Relaxed structures: Ta2Pb

In Ta2Pb, every Ta atom was replaced by V, Nb or Hf. Each began in the structure of Ta2Pb, and the atoms and the lattice relaxed within its symmetry.

Ta2Pb (I4/mmm), relaxed in LDA (our DFT code):
{"group": "I4/mmm", "cell": {"a": 3.521, "c": 9.184}, "sites": [["Pb", "2a", 0, 0, 0], ["Ta", "4e", 0, 0, 0.3222]]}

Ta2Pb (I4/mmm), relaxed in vdW-DF3-opt1 (Quantum ESPRESSO):
{"group": "I4/mmm", "cell": {"a": 3.556, "c": 9.285}, "sites": [["Pb", "2a", 0, 0, 0], ["Ta", "4e", 0, 0, 0.3221]]}

V2Pb (I4/mmm), relaxed in LDA (our DFT code):
{"group": "I4/mmm", "cell": {"a": 3.242, "c": 9.0}, "sites": [["Pb", "2a", 0, 0, 0], ["V", "4e", 0, 0, 0.3092]]}

V2Pb (I4/mmm), relaxed in vdW-DF3-opt1 (Quantum ESPRESSO):
{"group": "I4/mmm", "cell": {"a": 3.276, "c": 9.097}, "sites": [["Pb", "2a", 0, 0, 0], ["V", "4e", 0, 0, 0.3094]]}

V2Pb (I4/mmm), relaxed in r2SCAN+SOC (our DFT code):
{"group": "I4/mmm", "cell": {"a": 3.301, "c": 9.07}, "sites": [["Pb", "2a", 0, 0, 0], ["V", "4e", 0, 0, 0.3111]]}

V2Pb (I4/mmm), relaxed in HSE06 (our DFT code):
{"group": "I4/mmm", "cell": {"a": 3.265, "c": 9.149}, "sites": [["Pb", "2a", 0, 0, 0], ["V", "4e", 0, 0, 0.3087]]}

Nb2Pb (I4/mmm), relaxed in vdW-DF3-opt1 (Quantum ESPRESSO):
{"group": "I4/mmm", "cell": {"a": 3.556, "c": 9.268}, "sites": [["Nb", "4e", 0, 0, 0.3226], ["Pb", "2a", 0, 0, 0]]}

Hf2Pb (I4/mmm), relaxed in r2SCAN (our DFT code):
{"group": "I4/mmm", "cell": {"a": 3.7, "c": 9.829}, "sites": [["Hf", "4e", 0, 0, 0.3343], ["Pb", "2a", 0, 0, 0]]}

Hf2Pb (I4/mmm), relaxed in PBEsol (VASP):
{"group": "I4/mmm", "cell": {"a": 3.669, "c": 9.734}, "sites": [["Hf", "4e", 0, 0, 0.3339], ["Pb", "2a", 0, 0, 0]]}

Hf2Pb (I4/mmm), relaxed in LDA (our DFT code):
{"group": "I4/mmm", "cell": {"a": 3.64, "c": 9.623}, "sites": [["Hf", "4e", 0, 0, 0.3337], ["Pb", "2a", 0, 0, 0]]}

Hf2Pb (I4/mmm), relaxed in vdW-DF3-opt1 (Quantum ESPRESSO):
{"group": "I4/mmm", "cell": {"a": 3.677, "c": 9.759}, "sites": [["Hf", "4e", 0, 0, 0.3338], ["Pb", "2a", 0, 0, 0]]}

Hf2Pb (I4/mmm), relaxed in r2SCAN+SOC (our DFT code):
{"group": "I4/mmm", "cell": {"a": 3.69, "c": 9.823}, "sites": [["Hf", "4e", 0, 0, 0.3345], ["Pb", "2a", 0, 0, 0]]}

Hf2Pb (I4/mmm), relaxed in HSE06 (our DFT code):
{"group": "I4/mmm", "cell": {"a": 3.699, "c": 9.862}, "sites": [["Hf", "4e", 0, 0, 0.3348], ["Pb", "2a", 0, 0, 0]]}

V2Pb (I4/mmm), held on the lattice of Ta2Pb, relaxed in r2SCAN (our DFT code):
{"group": "I4/mmm", "cell": {"a": 3.578, "c": 9.266}, "sites": [["Pb", "2a", 0, 0, 0], ["V", "4e", 0, 0, 0.3079]]}

V2Pb (I4/mmm), held on the lattice of Ta2Pb, relaxed in PBEsol (VASP):
{"group": "I4/mmm", "cell": {"a": 3.549, "c": 9.267}, "sites": [["Pb", "2a", 0, 0, 0], ["V", "4e", 0, 0, 0.3066]]}

V2Pb (I4/mmm), held on the lattice of Ta2Pb, relaxed in LDA (our DFT code):
{"group": "I4/mmm", "cell": {"a": 3.521, "c": 9.182}, "sites": [["Pb", "2a", 0, 0, 0], ["V", "4e", 0, 0, 0.3063]]}

V2Pb (I4/mmm), held on the lattice of Ta2Pb, relaxed in vdW-DF3-opt1 (Quantum ESPRESSO):
{"group": "I4/mmm", "cell": {"a": 3.556, "c": 9.283}, "sites": [["Pb", "2a", 0, 0, 0], ["V", "4e", 0, 0, 0.3058]]}

V2Pb (I4/mmm), held on the lattice of Ta2Pb, relaxed in r2SCAN+SOC (our DFT code):
{"group": "I4/mmm", "cell": {"a": 3.578, "c": 9.223}, "sites": [["Pb", "2a", 0, 0, 0], ["V", "4e", 0, 0, 0.3092]]}

V2Pb (I4/mmm), held on the lattice of Ta2Pb, relaxed in HSE06 (our DFT code):
{"group": "I4/mmm", "cell": {"a": 3.575, "c": 9.213}, "sites": [["Pb", "2a", 0, 0, 0], ["V", "4e", 0, 0, 0.3052]]}
